In6Al2N7P (Cm)

This crystal was modelled from In6Al2N7As (Cm; itself made from InN by substitution) by replacing As by P.

How was it computed?
PBE: plane-wave DFT, gave the structure
PET-OMat-S: machine-learned potential, relaxed for itself

Computing times, on virtual CPUs of a shared Intel Xeon (Granite Rapids) server
Method | k-points | One run
PBE | 9×6×9 | 4.1 min on 6 CPUs
HSEsol | 5×3×5 | 5.4 min on 6 CPUs
PET-OMat-S | n/a | under 1 s on 1 CPU
One run is the wall time to compute the 16-atom cell from scratch, at fixed geometry with those k-points, plus any analysis of its bands, orbitals and charges, which differs between methods.

The formation energy's elemental references include orthorhombic P.

Where are the atoms?
The crystal is monoclinic (Cm). Its primitive cell in POSCAR format:
In6Al2N7P
1.0
0.0001 3.5181 0
-6.1312 0.0003 -0.0022
3.0611 -1.7593 11.6594
N Al P In
7 2 1 6
Direct
0.7331 0.4061 0.4663
0.098 0.4298 0.196
0.2344 0.8979 0.4689
0.4635 0.1387 0.927
0.8345 0.1664 0.6689
0.9589 0.6127 0.9178
0.3371 0.6748 0.6742
0.7541 0.0863 0.5083
0.2564 0.5921 0.5128
0.591 0.9261 0.182
0.637 0.3266 0.274
0.0017 0.3354 0.0033
0.141 0.7814 0.282
0.4843 0.8157 0.9686
0.3691 0.042 0.7382
0.8658 0.528 0.7316

Al has 4 N at 1.87 to 2.15 Å.

What is known of its stability?
At 0 K, PET-OMat-S finds no imaginary vibration in a supercell of 64 atoms.

What does the calculation predict?
Property | Method and value
Formation energy (eV/atom) | PBE gives −0.104, PET-OMat-S gives −0.182
Volume per atom (Å³) | PBE gives 15.72, PET-OMat-S gives 15.72
Bulk modulus (GPa) | PET-OMat-S gives 115

It has no band gap in PBE.